Relaxed structures: InAlPAs

In InAlPAs, one P atom in 8 was replaced by C, Si or Ge. All runs used one cell of 32 atoms, in which the atoms and the lattice relaxed.

InAlPAs (P-4m2), relaxed in r2SCAN+rVV10:
{"group": "P-4m2", "cell": {"a": 4.076, "c": 11.542}, "sites": [["Al", "2e", 0, 0, 0.2419], ["As", "2g", 0, 0.5, 0.64], ["In", "1b", 0.5, 0.5, 0], ["In", "1c", 0.5, 0.5, 0.5], ["P", "2g", 0, 0.5, 0.1319]]}

C substituting for P in InAlPAs (P-4m2), 1 in 8, relaxed in r2SCAN:
32
Lattice="0 8.0356 0 -8.0842 0 0 4.0421 4.0178 11.5618" pbc="T T T"
In -6.105 6.027 0.005
In -1.979 6.027 0.005
In -6.296 2.009 0.209
In -1.788 2.009 0.209
P -4.042 2.009 1.48
P -4.042 6.027 1.521
C 0 2.009 1.555
P 0 6.027 1.585
Al 0 3.729 2.585
Al 0 8.325 2.585
Al -4.042 3.988 2.788
Al -4.042 8.065 2.788
As -6.116 3.977 4.097
As -1.968 3.977 4.097
As -6.116 8.076 4.097
As -1.968 8.076 4.097
In -1.981 6.027 5.699
In 1.981 6.027 5.699
In -2.01 10.045 5.797
In 2.01 10.045 5.797
As -4.042 6.027 7.313
As 0 6.027 7.39
As -4.042 10.045 7.41
As 0 10.045 7.471
Al -4.042 4.042 8.776
Al 0 4.055 8.845
Al -4.042 8.012 8.776
Al 0 7.998 8.845
P -2.048 4.076 10.086
P 2.048 4.076 10.086
P -2.048 7.977 10.086
P 2.048 7.977 10.086

C substituting for P in InAlPAs (P-4m2), 1 in 8, relaxed in PBEsol:
32
Lattice="0 8.0162 0 -8.0646 0 0 4.0323 4.0081 11.5134" pbc="T T T"
In -6.094 6.012 0.01
In -1.97 6.012 0.01
In -6.279 2.004 0.208
In -1.785 2.004 0.208
P -4.032 2.004 1.465
C 0 2.004 1.531
P -4.032 6.012 1.51
P 0 6.012 1.592
Al 0 3.716 2.562
Al 0 8.308 2.562
Al -4.032 3.978 2.775
Al -4.032 8.047 2.775
As -6.108 3.967 4.078
As -1.957 3.967 4.078
As -6.108 8.057 4.078
As -1.957 8.057 4.078
In -1.973 6.012 5.673
In 1.973 6.012 5.673
In -2.004 10.02 5.773
In 2.004 10.02 5.773
As -4.032 6.012 7.274
As 0 6.012 7.36
As -4.032 10.02 7.376
As 0 10.02 7.441
Al -4.032 4.034 8.742
Al -4.032 7.991 8.742
Al 0 4.044 8.816
Al 0 7.98 8.816
P -2.044 4.068 10.052
P 2.044 4.068 10.052
P -2.044 7.957 10.052
P 2.044 7.957 10.052

C substituting for P in InAlPAs (P-4m2), 1 in 8, relaxed in r2SCAN+rVV10:
32
Lattice="0 8.0132 0 -8.0594 0 0 4.0297 4.0066 11.5261" pbc="T T T"
In -6.087 6.01 0.005
In -1.972 6.01 0.005
In -6.278 2.003 0.209
In -1.782 2.003 0.209
P -4.03 2.003 1.473
C 0 2.003 1.55
P -4.03 6.01 1.516
P 0 6.01 1.586
Al 0 3.719 2.576
Al 0 8.301 2.576
Al -4.03 3.976 2.78
Al -4.03 8.043 2.78
As -6.099 3.966 4.085
As -1.961 3.966 4.085
As -6.099 8.054 4.085
As -1.961 8.054 4.085
In -1.973 6.01 5.68
In 1.973 6.01 5.68
In -2.002 10.017 5.78
In 2.002 10.017 5.78
As -4.03 6.01 7.286
As 0 6.01 7.366
As -4.03 10.017 7.386
As 0 10.017 7.449
Al -4.03 4.031 8.747
Al -4.03 7.988 8.747
Al 0 4.045 8.818
Al 0 7.975 8.818
P -2.042 4.066 10.055
P 2.042 4.066 10.055
P -2.042 7.954 10.055
P 2.042 7.954 10.055

C substituting for P in InAlPAs (P-4m2), 1 in 8, relaxed in HSE06:
32
Lattice="0 8.0195 0 -8.094 0 0 4.047 4.0097 11.5614" pbc="T T T"
In -6.111 6.015 0.006
In -1.983 6.015 0.006
In -6.303 2.005 0.21
In -1.791 2.005 0.21
P -4.047 2.005 1.473
C 0 2.005 1.538
P -4.047 6.015 1.516
P 0 6.015 1.575
Al 0 3.719 2.572
Al 0 8.31 2.572
Al -4.047 3.979 2.788
Al -4.047 8.05 2.788
As -6.127 3.968 4.093
As -1.967 3.968 4.093
As -6.127 8.061 4.093
As -1.967 8.061 4.093
In -1.982 6.015 5.707
In 1.982 6.015 5.707
In -2.009 10.024 5.806
In 2.009 10.024 5.806
As -4.047 6.015 7.308
As 0 6.015 7.39
As -4.047 10.024 7.403
As 0 10.024 7.472
Al -4.047 4.033 8.786
Al -4.047 7.996 8.786
Al 0 4.048 8.85
Al 0 7.982 8.85
P -2.05 4.069 10.091
P 2.05 4.069 10.091
P -2.05 7.961 10.091
P 2.05 7.961 10.091

Si substituting for P in InAlPAs (P-4m2), 1 in 8, relaxed in r2SCAN:
32
Lattice="0 8.1845 0 -8.1264 0 0 4.0632 4.0922 11.7162" pbc="T T T"
P -4.063 2.046 1.527
P -4.063 6.138 1.542
P 0 6.138 1.543
Si 0 2.046 1.61
Al -4.063 4.095 2.82
Al -4.063 8.182 2.82
Al 0 4.141 2.864
Al 0 8.136 2.864
As -6.078 4.12 4.239
As -2.049 4.12 4.239
As -6.078 8.157 4.239
As -2.049 8.157 4.239
In -6.088 2.046 5.834
In -2.039 2.046 5.834
In -6.065 6.138 5.898
In -2.062 6.138 5.898
As 0 6.138 7.499
As -4.063 10.231 7.485
As 0 10.231 7.459
As -4.063 6.138 7.56
Al -4.063 4.071 8.892
Al 0 4.077 8.856
Al -4.063 8.206 8.892
Al 0 8.2 8.856
P -2.016 4.075 10.154
P 2.016 4.075 10.154
P -2.016 8.202 10.154
P 2.016 8.202 10.154
In -2.074 6.138 11.669
In 2.074 6.138 11.669
In -2.031 10.231 11.714
In 2.031 10.231 11.714

Si substituting for P in InAlPAs (P-4m2), 1 in 8, relaxed in PBEsol:
32
Lattice="0 8.1687 0 -8.1074 0 0 4.0537 4.0844 11.6635" pbc="T T T"
P -4.054 2.042 1.51
P -4.054 6.127 1.531
P 0 6.127 1.528
Si 0 2.042 1.602
Al -4.054 4.084 2.799
Al 0 4.135 2.845
Al 0 8.118 2.845
Al -4.054 8.169 2.799
As -6.063 4.114 4.221
As -2.045 4.114 4.221
As -6.063 8.139 4.221
As -2.045 8.139 4.221
In -6.074 2.042 5.802
In -2.034 2.042 5.802
In -6.046 6.127 5.874
In -2.062 6.127 5.874
As -4.054 10.211 7.448
As 0 10.211 7.421
As -4.054 6.127 7.534
As 0 6.127 7.464
Al 0 4.068 8.818
Al 0 8.185 8.818
Al -4.054 4.06 8.86
Al -4.054 8.193 8.86
P -2.01 4.067 10.116
P 2.01 4.067 10.116
P -2.01 8.186 10.116
P 2.01 8.186 10.116
In -2.07 6.127 11.619
In 2.07 6.127 11.619
In -2.024 10.211 11.661
In 2.024 10.211 11.661

Si substituting for P in InAlPAs (P-4m2), 1 in 8, relaxed in r2SCAN+rVV10:
32
Lattice="0 8.1603 0 -8.1007 0 0 4.0503 4.0802 11.6815" pbc="T T T"
P -4.05 2.04 1.521
P -4.05 6.12 1.538
P 0 6.12 1.538
Si 0 2.04 1.606
Al -4.05 4.082 2.811
Al -4.05 8.159 2.811
Al 0 4.13 2.857
Al 0 8.111 2.857
As -6.057 4.108 4.228
As -2.043 4.108 4.228
As -6.057 8.132 4.228
As -2.043 8.132 4.228
In -6.068 2.04 5.815
In -2.032 2.04 5.815
In -6.044 6.12 5.882
In -2.057 6.12 5.882
As 0 10.2 7.435
As -4.05 6.12 7.541
As 0 6.12 7.476
As -4.05 10.2 7.462
Al 0 4.065 8.828
Al 0 8.176 8.828
Al -4.05 4.058 8.866
Al -4.05 8.183 8.866
P -2.009 4.062 10.124
P 2.009 4.062 10.124
P -2.009 8.178 10.124
P 2.009 8.178 10.124
In -2.068 6.12 11.634
In 2.068 6.12 11.634
In -2.024 10.2 11.68
In 2.024 10.2 11.68

Si substituting for P in InAlPAs (P-4m2), 1 in 8, relaxed in HSE06:
32
Lattice="0 8.1926 0 -8.1187 0 0 4.0594 4.0963 11.7159" pbc="T T T"
P -4.059 2.048 1.53
P -4.059 6.144 1.538
P 0 6.144 1.539
Si 0 2.048 1.622
Al -4.059 4.104 2.822
Al -4.059 8.185 2.822
Al 0 4.154 2.865
Al 0 8.135 2.865
As -6.072 4.123 4.243
As -2.047 4.123 4.243
As -6.072 8.166 4.243
As -2.047 8.166 4.243
In -6.082 2.048 5.834
In -2.036 2.048 5.834
In -6.06 6.144 5.897
In -2.059 6.144 5.897
As 0 6.144 7.498
As -4.059 10.241 7.483
As 0 10.241 7.458
As -4.059 6.144 7.557
Al -4.059 4.075 8.889
Al 0 4.081 8.855
Al -4.059 8.214 8.889
Al 0 8.208 8.855
P -2.016 4.076 10.158
P 2.016 4.076 10.158
P -2.016 8.213 10.158
P 2.016 8.213 10.158
In -2.063 6.144 11.654
In 2.063 6.144 11.654
In -2.029 10.241 11.714
In 2.029 10.241 11.714

Ge substituting for P in InAlPAs (P-4m2), 1 in 8, relaxed in r2SCAN:
32
Lattice="0 8.1915 0 -8.1282 0 0 4.0641 4.0958 11.7256" pbc="T T T"
P -4.064 2.048 1.527
P -4.064 6.144 1.543
P 0 6.144 1.54
Ge 0 2.048 1.633
Al -4.064 4.1 2.821
Al -4.064 8.188 2.821
Al 0 4.165 2.884
Al 0 8.122 2.884
As -6.075 4.127 4.246
As -2.053 4.127 4.246
As -6.075 8.16 4.246
As -2.053 8.16 4.246
In -6.089 2.048 5.836
In -2.04 2.048 5.836
In -6.062 6.144 5.91
In -2.066 6.144 5.91
As 0 6.144 7.506
As -4.064 10.239 7.488
As 0 10.239 7.458
As -4.064 6.144 7.574
Al -4.064 4.072 8.897
Al 0 4.077 8.856
Al -4.064 8.216 8.897
Al 0 8.21 8.856
P -2.015 4.074 10.157
P 2.015 4.074 10.157
P -2.015 8.214 10.157
P 2.015 8.214 10.157
In -2.063 6.144 11.662
In 2.063 6.144 11.662
In -2.029 10.239 11.722
In 2.029 10.239 11.722

Ge substituting for P in InAlPAs (P-4m2), 1 in 8, relaxed in PBEsol:
32
Lattice="0 8.1771 0 -8.1087 0 0 4.0544 4.0885 11.676" pbc="T T T"
P -4.054 2.044 1.51
P -4.054 6.133 1.533
P 0 6.133 1.523
Ge 0 2.044 1.63
Al -4.054 4.089 2.8
Al -4.054 8.176 2.8
Al 0 4.164 2.869
Al 0 8.101 2.869
As -6.059 4.123 4.23
As -2.05 4.123 4.23
As -6.059 8.143 4.23
As -2.05 8.143 4.23
In -6.074 2.044 5.806
In -2.034 2.044 5.806
In -6.042 6.133 5.889
In -2.067 6.133 5.889
As 0 10.221 7.422
As 0 6.133 7.471
As -4.054 10.221 7.452
As -4.054 6.133 7.552
Al 0 4.069 8.82
Al 0 8.196 8.82
Al -4.054 4.06 8.867
Al -4.054 8.205 8.867
P -2.009 4.066 10.121
P 2.009 4.066 10.121
P -2.009 8.199 10.121
P 2.009 8.199 10.121
In -2.06 6.133 11.613
In 2.06 6.133 11.613
In -2.021 10.221 11.672
In 2.021 10.221 11.672

Ge substituting for P in InAlPAs (P-4m2), 1 in 8, relaxed in r2SCAN+rVV10:
32
Lattice="0 8.1673 0 -8.1024 0 0 4.0512 4.0836 11.69" pbc="T T T"
P -4.051 2.042 1.521
P -4.051 6.125 1.539
P 0 6.125 1.535
Ge 0 2.042 1.629
Al -4.051 4.087 2.811
Al -4.051 8.164 2.811
Al 0 4.154 2.877
Al 0 8.097 2.877
As -6.055 4.116 4.234
As -2.048 4.116 4.234
As -6.055 8.135 4.234
As -2.048 8.135 4.234
In -6.069 2.042 5.816
In -2.033 2.042 5.816
In -6.041 6.125 5.893
In -2.062 6.125 5.893
As 0 10.209 7.434
As 0 6.125 7.481
As -4.051 10.209 7.464
As -4.051 6.125 7.554
Al 0 4.065 8.828
Al 0 8.186 8.828
Al -4.051 4.058 8.871
Al -4.051 8.193 8.871
P -2.008 4.061 10.127
P 2.009 4.061 10.127
P -2.008 8.19 10.127
P 2.009 8.19 10.127
In -2.058 6.125 11.627
In 2.058 6.125 11.627
In -2.022 10.209 11.687
In 2.022 10.209 11.687

Ge substituting for P in InAlPAs (P-4m2), 1 in 8, relaxed in HSE06:
32
Lattice="0 8.1909 0 -8.1337 0 0 4.0669 4.0955 11.7256" pbc="T T T"
P -4.067 2.048 1.528
P -4.067 6.143 1.537
P 0 6.143 1.533
Ge 0 2.048 1.635
Al -4.067 4.103 2.822
Al -4.067 8.184 2.822
Al 0 4.176 2.89
Al 0 8.11 2.89
As -6.078 4.127 4.249
As -2.055 4.127 4.249
As -6.078 8.159 4.249
As -2.055 8.159 4.249
In -6.092 2.048 5.838
In -2.041 2.048 5.838
In -6.066 6.143 5.913
In -2.067 6.143 5.913
As 0 6.143 7.502
As -4.067 10.239 7.484
As 0 10.239 7.453
As -4.067 6.143 7.57
Al -4.067 4.071 8.898
Al 0 4.075 8.856
Al -4.067 8.216 8.898
Al 0 8.211 8.856
P -2.017 4.071 10.16
P 2.017 4.071 10.16
P -2.017 8.215 10.16
P 2.017 8.215 10.16
In -2.052 6.143 11.653
In 2.052 6.143 11.653
In -2.029 10.239 11.722
In 2.029 10.239 11.722
